Relaxed structures from a DFT study of As on Zr's site in ZrO2 (P42/nmc)

They can include metastable forms and reference structures, such as a clean host or a free molecule. Learned potentials proposed many of the starting structures, and made any amorphous part.

A periodic cell (1 As, 40 O and 19 Zr atoms, charge -1), relaxed in r2SCAN:
60
Lattice="3.6008 7.2017 -5.2272 3.6008 7.2017 5.2272 7.2017 -3.6008 -5.2272" pbc="T T T"
O 9.901 2.681 -8.119
O 8.124 4.509 -7.569
Zr 6.331 4.506 -6.53
Zr 9.938 4.504 -6.526
O 6.33 2.707 -5.514
O 9.879 2.692 -5.514
O 6.314 6.309 -5.501
O 9.886 6.319 -5.52
O 13.508 9.884 -5.505
O 8.099 8.111 -4.969
O 11.689 8.099 -4.952
O 8.101 0.892 -4.946
O 4.519 4.495 -4.949
O 8.104 4.506 -4.945
Zr 8.111 -0.914 -3.921
Zr 4.49 2.695 -3.925
Zr 8.103 2.698 -3.919
Zr 4.503 6.298 -3.915
Zr 8.096 6.312 -3.918
Zr 11.701 6.295 -3.929
Zr 8.101 9.898 -3.913
Zr 11.704 9.898 -3.925
O 6.312 -0.877 -2.898
O 2.688 2.694 -2.878
O 6.294 2.707 -2.898
O 9.914 2.698 -2.9
O 6.302 6.175 -2.91
O 9.898 6.276 -2.897
O 9.907 9.922 -2.89
O 6.304 10.024 -2.909
O 4.5 8.1 -2.387
O 8.106 8.101 -2.387
O 4.497 0.913 -2.343
O 8.096 0.938 -2.328
O 4.476 4.476 -2.325
O 8.113 4.468 -2.33
O 11.684 8.097 -2.342
O 8.13 11.728 -2.326
Zr 2.705 0.9 -1.311
Zr 6.299 0.921 -1.313
Zr 2.675 4.494 -1.304
Zr 6.296 4.53 -1.323
Zr 9.912 4.476 -1.316
As 6.297 8.099 -1.29
Zr 9.867 8.094 -1.299
Zr 6.313 11.669 -1.322
O 2.692 2.691 -0.276
O 6.305 2.713 -0.274
O 9.924 6.278 -0.291
O 6.306 6.297 -0.232
O 6.305 9.901 -0.233
O 0.904 0.887 0.257
O 4.487 4.502 0.279
O 8.121 4.497 0.274
O 4.404 8.099 0.286
O 8.211 8.099 0.29
Zr 4.518 6.3 1.303
Zr 8.109 6.3 1.297
O 6.318 6.305 2.351
O 4.513 8.091 2.882

A periodic cell (1 As, 40 O and 19 Zr atoms, charge +1), relaxed in HSE06:
60
Lattice="3.6008 7.2017 -5.2272 3.6008 7.2017 5.2272 7.2017 -3.6008 -5.2272" pbc="T T T"
O 9.973 2.848 -8.097
O 8.071 4.434 -7.598
Zr 6.321 4.477 -6.59
Zr 9.905 4.485 -6.449
O 6.287 6.243 -5.571
O 9.878 2.618 -5.476
O 6.331 2.779 -5.476
O 9.853 6.364 -5.464
O 13.439 9.933 -5.473
O 7.989 0.902 -4.992
O 4.291 4.416 -5.013
O 8.219 4.496 -4.991
O 11.853 8.031 -4.975
O 8.007 8.132 -4.864
Zr 8.132 -0.883 -3.95
Zr 4.5 6.197 -3.973
Zr 8.077 6.281 -3.951
Zr 8.108 10.004 -3.974
Zr 4.521 2.672 -3.894
Zr 8.104 2.699 -3.921
Zr 11.601 6.302 -3.872
Zr 11.704 9.9 -3.923
O 2.671 2.599 -2.981
O 6.289 5.964 -3.025
O 6.318 10.235 -3.024
O 9.902 2.583 -2.853
O 6.306 2.815 -2.853
O 9.835 9.753 -2.869
O 6.387 -1.112 -2.831
O 9.822 6.513 -2.832
O 8.023 0.928 -2.367
O 4.438 4.448 -2.38
O 8.186 4.473 -2.368
O 11.739 8.168 -2.372
O 8.17 11.754 -2.38
O 4.561 0.881 -2.274
O 4.841 8.114 -2.201
O 7.768 8.083 -2.199
Zr 2.686 4.521 -1.362
Zr 6.318 4.501 -1.396
Zr 6.29 11.7 -1.396
Zr 2.703 0.899 -1.31
Zr 6.326 0.916 -1.254
Zr 9.883 4.482 -1.254
As 6.304 8.099 -1.309
Zr 9.902 8.114 -1.223
O 6.286 6.636 -0.42
O 6.318 9.563 -0.419
O 2.72 2.755 -0.343
O 6.372 2.667 -0.246
O 9.957 6.235 -0.237
O 4.714 4.582 0.214
O 7.957 4.57 0.252
O 0.999 0.867 0.363
O 4.17 8.114 0.404
O 8.437 8.086 0.406
Zr 4.485 6.327 1.332
Zr 8.207 6.297 1.358
O 6.334 6.4 2.246
O 4.446 8.117 2.952

A periodic cell (1 As, 40 O and 19 Zr atoms, net moment 1 μB), relaxed in HSE06:
60
Lattice="3.6008 7.2017 -5.2272 3.6008 7.2017 5.2272 7.2017 -3.6008 -5.2272" pbc="T T T"
O 9.936 2.795 -8.119
O 8.087 4.466 -7.572
Zr 6.325 4.495 -6.562
Zr 9.924 4.496 -6.49
O 9.879 2.644 -5.506
O 6.331 2.753 -5.506
O 6.304 6.271 -5.548
O 9.874 6.352 -5.499
O 13.472 9.918 -5.499
O 8.021 0.899 -4.961
O 4.381 4.459 -4.976
O 8.187 4.499 -4.962
O 11.799 8.069 -4.952
O 8.039 8.12 -4.9
Zr 8.116 -0.889 -3.933
Zr 4.513 2.686 -3.908
Zr 8.103 2.699 -3.918
Zr 4.506 6.246 -3.94
Zr 8.09 6.285 -3.934
Zr 11.652 6.296 -3.902
Zr 11.705 9.9 -3.922
Zr 8.101 9.955 -3.94
O 6.298 6.05 -2.986
O 6.308 10.15 -2.985
O 6.344 -1.023 -2.87
O 2.682 2.634 -2.944
O 9.906 2.616 -2.885
O 6.301 2.783 -2.885
O 9.864 6.426 -2.87
O 9.873 9.805 -2.892
O 4.535 0.897 -2.296
O 8.051 0.927 -2.337
O 4.451 4.469 -2.344
O 8.16 4.474 -2.339
O 4.67 8.101 -2.269
O 7.936 8.098 -2.265
O 11.722 8.137 -2.345
O 8.156 11.732 -2.345
Zr 6.309 4.518 -1.358
Zr 6.3 11.683 -1.357
Zr 2.703 0.898 -1.313
Zr 6.311 0.921 -1.286
Zr 2.68 4.503 -1.336
Zr 9.897 4.477 -1.285
As 6.304 8.1 -1.308
Zr 9.885 8.103 -1.262
O 6.303 6.464 -0.353
O 6.306 9.735 -0.352
O 2.704 2.728 -0.32
O 6.339 2.681 -0.272
O 9.936 6.247 -0.273
O 0.967 0.879 0.326
O 4.625 4.54 0.251
O 8.009 4.53 0.275
O 4.254 8.105 0.366
O 8.352 8.096 0.367
Zr 4.493 6.313 1.319
Zr 8.157 6.302 1.325
O 6.324 6.366 2.282
O 4.471 8.102 2.93

A periodic cell (1 As, 40 O and 19 Zr atoms, charge -1), relaxed in HSE06:
60
Lattice="3.6008 7.2017 -5.2272 3.6008 7.2017 5.2272 7.2017 -3.6008 -5.2272" pbc="T T T"
O 9.847 2.633 -8.143
O 8.123 4.511 -7.554
Zr 6.318 4.523 -6.523
Zr 9.912 4.507 -6.491
O 6.379 2.715 -5.522
O 9.868 2.68 -5.518
O 6.376 6.324 -5.528
O 9.802 6.335 -5.53
O 13.532 9.888 -5.5
O 8.093 0.887 -4.918
O 4.645 4.53 -4.919
O 8.114 4.507 -4.924
O 11.58 8.125 -4.926
O 8.096 8.16 -4.941
Zr 8.194 6.339 -3.953
Zr 8.122 -0.914 -3.912
Zr 4.459 2.704 -3.945
Zr 8.074 2.705 -3.925
Zr 4.417 6.322 -3.937
Zr 11.784 6.316 -3.917
Zr 11.656 9.914 -3.906
Zr 8.076 9.951 -3.897
O 6.331 -0.871 -2.886
O 6.286 2.738 -2.875
O 9.882 2.781 -2.91
O 9.951 6.226 -2.913
O 6.298 6.445 -2.901
O 9.879 9.937 -2.881
O 6.294 10.044 -2.903
O 2.723 2.693 -2.792
O 4.416 8.011 -2.399
O 8.178 7.999 -2.381
O 4.5 0.895 -2.324
O 8.095 0.96 -2.303
O 8.071 4.549 -2.326
O 4.5 4.566 -2.32
O 11.69 8.08 -2.311
O 8.103 11.747 -2.298
As 6.311 7.767 -1.561
Zr 2.726 0.918 -1.276
Zr 6.297 0.923 -1.305
Zr 6.289 4.449 -1.31
Zr 2.684 4.502 -1.3
Zr 9.908 4.487 -1.348
Zr 9.889 8.089 -1.263
Zr 6.301 11.642 -1.282
O 6.311 6.328 -0.374
O 6.277 2.723 -0.27
O 9.924 6.259 -0.292
O 2.705 2.717 -0.242
O 6.319 10.096 -0.049
O 0.927 0.901 0.263
O 4.515 4.537 0.299
O 8.085 4.501 0.284
O 4.315 8.135 0.334
O 8.303 8.113 0.343
Zr 8.148 6.317 1.311
Zr 4.474 6.357 1.321
O 6.319 6.295 2.268
O 4.542 8.061 2.913

A periodic cell (1 As, 40 O and 19 Zr atoms, charge +1), relaxed in DD-RSH-CAM:
60
Lattice="3.6008 7.2017 -5.2272 3.6008 7.2017 5.2272 7.2017 -3.6008 -5.2272" pbc="T T T"
O 9.971 2.844 -8.109
O 8.075 4.436 -7.584
Zr 6.321 4.476 -6.591
Zr 9.906 4.487 -6.446
O 6.289 6.242 -5.581
O 9.877 2.621 -5.491
O 6.332 2.777 -5.49
O 9.851 6.363 -5.474
O 13.441 9.929 -5.487
O 7.983 0.902 -4.98
O 4.289 4.416 -5.004
O 8.224 4.496 -4.979
O 11.849 8.033 -4.962
O 8.003 8.133 -4.854
Zr 4.5 6.197 -3.973
Zr 8.077 6.283 -3.95
Zr 8.108 10.004 -3.975
Zr 8.132 -0.884 -3.949
Zr 4.52 2.671 -3.895
Zr 8.105 2.698 -3.922
Zr 11.6 6.302 -3.873
Zr 11.704 9.9 -3.924
O 2.67 2.596 -2.99
O 6.289 5.954 -3.036
O 6.319 10.246 -3.035
O 9.902 2.578 -2.865
O 6.307 2.821 -2.865
O 9.837 9.757 -2.881
O 6.388 -1.114 -2.84
O 9.822 6.515 -2.84
O 8.026 0.929 -2.353
O 4.44 4.446 -2.371
O 8.182 4.472 -2.355
O 11.736 8.166 -2.358
O 8.168 11.755 -2.371
O 4.561 0.883 -2.264
O 4.851 8.116 -2.191
O 7.758 8.081 -2.188
Zr 2.686 4.522 -1.362
Zr 6.316 4.502 -1.397
Zr 6.291 11.7 -1.399
Zr 2.704 0.898 -1.31
Zr 6.327 0.916 -1.251
Zr 9.882 4.481 -1.253
As 6.304 8.1 -1.309
Zr 9.902 8.112 -1.22
O 2.718 2.755 -0.353
O 6.285 6.645 -0.431
O 6.32 9.554 -0.43
O 6.37 2.67 -0.26
O 9.958 6.236 -0.246
O 4.717 4.582 0.223
O 7.961 4.568 0.265
O 1.002 0.867 0.372
O 4.159 8.114 0.416
O 8.447 8.086 0.417
Zr 4.486 6.328 1.33
Zr 8.207 6.297 1.358
O 6.335 6.404 2.236
O 4.446 8.116 2.962

A periodic cell (1 As, 40 O and 19 Zr atoms, net moment 1 μB), relaxed in DD-RSH-CAM:
60
Lattice="3.6008 7.2017 -5.2272 3.6008 7.2017 5.2272 7.2017 -3.6008 -5.2272" pbc="T T T"
O 9.934 2.79 -8.132
O 8.092 4.468 -7.558
Zr 6.327 4.491 -6.565
Zr 9.929 4.496 -6.487
O 6.305 6.268 -5.561
O 9.878 2.645 -5.519
O 6.332 2.752 -5.518
O 9.872 6.349 -5.509
O 13.474 9.912 -5.514
O 4.378 4.458 -4.967
O 8.016 0.897 -4.95
O 8.191 4.5 -4.95
O 8.035 8.122 -4.887
O 11.795 8.071 -4.94
Zr 8.119 -0.893 -3.935
Zr 4.513 2.685 -3.91
Zr 8.104 2.698 -3.923
Zr 4.506 6.244 -3.942
Zr 8.089 6.289 -3.936
Zr 11.647 6.297 -3.902
Zr 11.704 9.9 -3.922
Zr 8.1 9.958 -3.943
O 2.681 2.63 -2.956
O 6.298 6.029 -3.003
O 6.308 10.171 -3.002
O 6.347 -1.025 -2.878
O 9.905 2.612 -2.895
O 6.303 2.786 -2.895
O 9.861 6.428 -2.878
O 9.874 9.81 -2.905
O 4.535 0.899 -2.284
O 8.051 0.929 -2.325
O 4.452 4.466 -2.337
O 8.159 4.472 -2.327
O 4.678 8.101 -2.252
O 11.717 8.134 -2.331
O 8.155 11.735 -2.337
O 7.928 8.098 -2.247
Zr 6.307 4.524 -1.359
Zr 6.301 11.677 -1.359
Zr 2.703 0.899 -1.308
Zr 6.311 0.921 -1.278
Zr 2.68 4.506 -1.338
Zr 9.898 4.476 -1.279
As 6.304 8.1 -1.307
Zr 9.88 8.103 -1.259
O 6.304 6.471 -0.369
O 6.305 9.728 -0.368
O 2.703 2.73 -0.333
O 6.337 2.687 -0.287
O 9.938 6.249 -0.281
O 0.971 0.877 0.338
O 4.628 4.542 0.26
O 8.014 4.529 0.287
O 4.234 8.106 0.384
O 8.373 8.095 0.385
Zr 4.493 6.314 1.317
Zr 8.161 6.302 1.326
O 6.325 6.371 2.27
O 4.472 8.101 2.942

A periodic cell (40 O and 20 Zr atoms), relaxed in DD-RSH-CAM:
60
Lattice="3.6008 7.2017 -5.2272 3.6008 7.2017 5.2272 7.2017 -3.6008 -5.2272" pbc="T T T"
O 9.894 2.661 -8.131
O 8.106 4.482 -7.54
Zr 6.297 4.489 -6.538
Zr 9.897 4.496 -6.51
O 6.305 2.694 -5.523
O 9.904 2.685 -5.518
O 6.311 6.284 -5.517
O 9.906 6.304 -5.515
O 13.507 9.898 -5.516
O 8.106 0.892 -4.928
O 4.495 4.489 -4.928
O 8.113 4.491 -4.925
O 8.094 8.098 -4.925
O 11.723 8.091 -4.929
Zr 8.099 -0.908 -3.925
Zr 4.498 2.685 -3.916
Zr 8.1 2.692 -3.913
Zr 4.499 6.287 -3.912
Zr 8.091 6.297 -3.921
Zr 11.692 6.296 -3.905
Zr 8.095 9.902 -3.914
Zr 11.696 9.895 -3.919
O 6.301 -0.91 -2.903
O 2.699 2.698 -2.909
O 6.296 2.659 -2.906
O 9.904 2.708 -2.905
O 6.299 6.289 -2.904
O 9.891 6.26 -2.9
O 6.296 9.856 -2.907
O 9.897 9.898 -2.909
O 4.489 0.876 -2.311
O 8.109 0.886 -2.315
O 4.506 4.486 -2.309
O 8.087 4.474 -2.308
O 4.488 8.07 -2.308
O 8.106 8.076 -2.312
O 11.687 8.074 -2.318
O 8.089 11.677 -2.313
Zr 2.698 0.891 -1.285
Zr 6.299 0.897 -1.316
Zr 2.691 4.495 -1.317
Zr 6.295 4.5 -1.291
Zr 9.898 4.488 -1.32
Zr 6.29 8.096 -1.318
Zr 9.891 8.085 -1.288
Zr 6.298 11.694 -1.286
O 2.702 2.697 -0.295
O 6.311 2.688 -0.293
O 6.298 6.301 -0.29
O 9.921 6.281 -0.289
O 6.318 9.881 -0.296
O 0.922 0.885 0.305
O 4.511 4.493 0.304
O 8.098 4.495 0.303
O 4.493 8.096 0.301
O 8.133 8.084 0.304
Zr 4.5 6.299 1.309
Zr 8.101 6.291 1.321
O 6.296 6.265 2.324
O 4.51 8.087 2.917

A periodic cell (1 As, 40 O and 19 Zr atoms, charge -1), relaxed in HSE06:
60
Lattice="3.6008 7.2017 -5.2272 3.6008 7.2017 5.2272 7.2017 -3.6008 -5.2272" pbc="T T T"
O 9.775 2.437 -8.2
O 8.14 4.457 -7.584
Zr 6.324 4.545 -6.524
Zr 9.886 4.546 -6.453
O 6.512 6.33 -5.591
O 6.397 2.738 -5.488
O 9.867 2.684 -5.542
O 9.742 6.356 -5.528
O 13.57 9.898 -5.53
O 8.044 0.879 -4.891
O 8.124 4.484 -4.929
O 4.705 4.559 -4.942
O 11.546 8.118 -4.909
O 8.083 8.202 -4.814
Zr 8.167 6.317 -3.963
Zr 8.087 -0.981 -3.899
Zr 8.063 2.696 -3.904
Zr 4.459 2.755 -3.925
Zr 4.33 6.34 -3.935
Zr 11.788 6.328 -3.901
Zr 11.579 9.921 -3.909
Zr 8.05 10.07 -3.934
O 9.956 6.107 -2.955
O 6.312 -0.735 -2.871
O 9.903 2.796 -2.929
O 6.231 6.447 -2.939
O 6.274 10.048 -2.903
O 2.719 2.7 -2.785
O 6.283 2.755 -2.846
O 9.826 9.84 -2.838
O 4.183 8.038 -2.56
O 4.49 0.936 -2.269
O 8.114 1.046 -2.265
O 4.498 4.547 -2.338
O 8.058 4.544 -2.34
O 11.64 7.965 -2.271
O 8.106 11.734 -2.329
O 8.154 7.771 -2.196
As 6.449 7.722 -1.577
Zr 9.912 4.502 -1.401
Zr 6.302 0.935 -1.304
Zr 6.288 4.447 -1.319
Zr 2.667 4.523 -1.339
Zr 6.311 11.652 -1.299
Zr 2.741 0.964 -1.242
Zr 9.925 8.117 -1.16
O 6.486 6.352 -0.4
O 9.934 6.226 -0.26
O 6.255 2.748 -0.24
O 2.749 2.773 -0.231
O 6.347 10.112 -0.051
O 1.014 0.894 0.207
O 8.094 4.473 0.278
O 4.579 4.613 0.26
O 4.335 8.156 0.29
O 8.32 8.148 0.404
Zr 8.148 6.317 1.299
Zr 4.48 6.42 1.315
O 6.331 6.242 2.225
O 4.582 8.037 2.886

A periodic cell (1 As, 40 O and 19 Zr atoms, charge -1), relaxed in DD-RSH-CAM:
60
Lattice="3.6008 7.2017 -5.2272 3.6008 7.2017 5.2272 7.2017 -3.6008 -5.2272" pbc="T T T"
O 9.765 2.412 -8.217
O 8.136 4.447 -7.57
Zr 6.324 4.548 -6.516
Zr 9.882 4.544 -6.453
O 9.862 2.683 -5.554
O 6.533 6.332 -5.608
O 6.399 2.736 -5.497
O 9.733 6.353 -5.537
O 13.584 9.903 -5.541
O 8.034 0.877 -4.876
O 8.123 4.48 -4.919
O 4.726 4.57 -4.924
O 11.524 8.119 -4.892
O 8.083 8.204 -4.797
Zr 8.177 6.316 -3.973
Zr 8.08 -0.986 -3.895
Zr 8.056 2.694 -3.903
Zr 4.457 2.763 -3.924
Zr 4.32 6.346 -3.929
Zr 11.785 6.333 -3.898
Zr 11.571 9.921 -3.91
Zr 8.048 10.082 -3.944
O 9.955 6.094 -2.967
O 6.307 -0.727 -2.878
O 6.28 2.761 -2.852
O 9.9 2.797 -2.94
O 6.236 6.449 -2.95
O 6.271 10.074 -2.923
O 2.717 2.698 -2.795
O 9.82 9.839 -2.849
O 4.154 8.031 -2.568
O 4.487 0.941 -2.252
O 4.499 4.549 -2.33
O 8.056 4.535 -2.331
O 11.636 7.949 -2.255
O 8.11 11.73 -2.316
O 8.108 1.054 -2.248
O 8.161 7.739 -2.186
As 6.481 7.687 -1.593
Zr 9.912 4.501 -1.407
Zr 6.296 0.932 -1.301
Zr 6.288 4.435 -1.321
Zr 2.668 4.527 -1.348
Zr 6.311 11.664 -1.307
Zr 2.739 0.968 -1.24
Zr 9.93 8.112 -1.151
O 6.511 6.341 -0.426
O 9.936 6.222 -0.267
O 6.252 2.745 -0.25
O 2.755 2.779 -0.243
O 6.351 10.155 -0.039
O 1.028 0.897 0.215
O 8.092 4.47 0.293
O 4.585 4.624 0.271
O 4.325 8.158 0.304
O 8.331 8.153 0.417
Zr 8.15 6.319 1.299
Zr 4.476 6.426 1.322
O 6.332 6.245 2.206
O 4.582 8.033 2.894

A periodic cell (1 As, 40 O and 19 Zr atoms, charge -1), relaxed in r2SCAN:
60
Lattice="3.6008 7.2017 -5.2272 3.6008 7.2017 5.2272 7.2017 -3.6008 -5.2272" pbc="T T T"
O 9.803 2.487 -8.172
O 8.133 4.47 -7.598
Zr 6.318 4.544 -6.527
Zr 9.891 4.547 -6.475
O 6.467 6.327 -5.556
O 6.389 2.734 -5.494
O 9.874 2.691 -5.529
O 9.767 6.353 -5.517
O 13.551 9.897 -5.511
O 4.663 4.548 -4.955
O 8.068 0.881 -4.914
O 8.121 4.491 -4.94
O 11.588 8.115 -4.935
O 8.088 8.184 -4.835
Zr 8.097 -0.97 -3.898
Zr 4.464 2.738 -3.924
Zr 8.075 2.694 -3.914
Zr 4.363 6.335 -3.93
Zr 8.154 6.309 -3.948
Zr 11.779 6.317 -3.91
Zr 11.612 9.918 -3.916
Zr 8.058 10.04 -3.93
O 6.313 -0.749 -2.864
O 9.898 2.79 -2.917
O 9.946 6.153 -2.93
O 6.241 6.426 -2.919
O 6.288 10.016 -2.887
O 2.716 2.705 -2.79
O 6.29 2.744 -2.849
O 9.841 9.843 -2.84
O 4.242 8.057 -2.537
O 4.485 0.931 -2.28
O 8.12 1.022 -2.288
O 4.501 4.541 -2.342
O 8.059 4.558 -2.347
O 11.655 8.002 -2.301
O 8.105 11.729 -2.34
O 8.128 7.834 -2.213
As 6.414 7.763 -1.542
Zr 9.909 4.502 -1.381
Zr 6.305 0.935 -1.309
Zr 2.726 0.953 -1.252
Zr 2.668 4.521 -1.327
Zr 6.286 4.461 -1.316
Zr 6.314 11.644 -1.281
Zr 9.921 8.117 -1.199
O 6.448 6.358 -0.359
O 9.931 6.239 -0.258
O 6.267 2.742 -0.239
O 2.737 2.757 -0.226
O 6.343 10.06 -0.07
O 0.982 0.893 0.201
O 8.099 4.484 0.264
O 4.564 4.596 0.253
O 4.338 8.146 0.282
O 8.321 8.14 0.392
Zr 8.14 6.317 1.304
Zr 4.479 6.401 1.315
O 6.323 6.246 2.26
O 4.57 8.056 2.876
